Hexagonal Zr2Ir2SnAl from first principles

Zr2Ir2SnAl was derived from Zr2Pt2GaAl (P-6m2) by replacing Pt by Ir, then replacing Ga by Sn.

The geometry is from r2SCAN (VASP, 450 eV cutoff) under symmetry constraints. Single-point runs followed with the hybrid HSE06 (VASP) and RPA@r2SCAN (VASP). Values from PBEsol (GPAW) follow a separate relaxation.

Computing times, on virtual CPUs of a shared AMD EPYC server
Method | k-points | One run
r2SCAN (VASP) | 10×10×7 | not given
PBEsol (GPAW) | 10×10×7 | 2.6 min on 4 CPUs
r2SCAN+rVV10 (VASP) | 10×10×7 | not given
rMGGAC (VASP) | 10×10×7 | not given
HSE06 (VASP) | 8×8×6 | not given
HSE03 (VASP) | 8×8×6 | not given
RPA@r2SCAN (VASP) | n/a | not given
One run is the wall time to compute the 6-atom cell from scratch, at fixed geometry with those k-points, plus any analysis of its bands, orbitals and charges, which differs between methods. HSE06 (VASP) takes its exact exchange from every second k-point along each axis. HSE03 (VASP) takes its exact exchange from every second k-point along each axis. The RPA's time for a cell covers about twenty starts of its program, on the primitive cell and several k-meshes, which count as one run.

A machine-learned potential finds that this structure, once disturbed, distorts and gains at least 92 meV per atom. The RPA's numerical error is about 5 meV per atom in a crystal with a clear gap and 15 in one without, or at times three times that, so it doesn't resolve smaller differences. HSE06 tends to make a metal's bands too wide and its moments too large, so a GGA is often nearer to measurement. The density of states is a broadened average over interpolated bands, and can be 20% or more from the value at the Fermi level itself.

{"space_group": "P-6m2 (No. 187)", "abc_angstrom": [4.596, 4.596, 5.822], "angles": [90, 90, 120], "sites": [["Al", "1e", 0.6667, 0.3333, 0], ["Sn", "1d", 0.3333, 0.6667, 0.5], ["Zr", "2g", 0, 0, 0.2442], ["Ir", "1c", 0.3333, 0.6667, 0], ["Ir", "1f", 0.6667, 0.3333, 0.5]]}

At 0 K, the machine-learned potential PET-OMAD-S finds a vibration that is very soft or unstable.

Property | r2SCAN | HSE06 | PBEsol | RPA@r2SCAN
Formation energy (eV/atom) | −0.769 | n/a | −0.717 | −0.750
Volume per atom (Å³) | 17.75 | n/a | 17.30 | n/a
Density of states at E_F (states/eV per atom) | 0.61 | 0.43 | 0.60 | n/a

It has no band gap in r2SCAN, and the states at the Fermi level are mainly Zr d and Ir d. It has none in HSE06 or HSE03 either.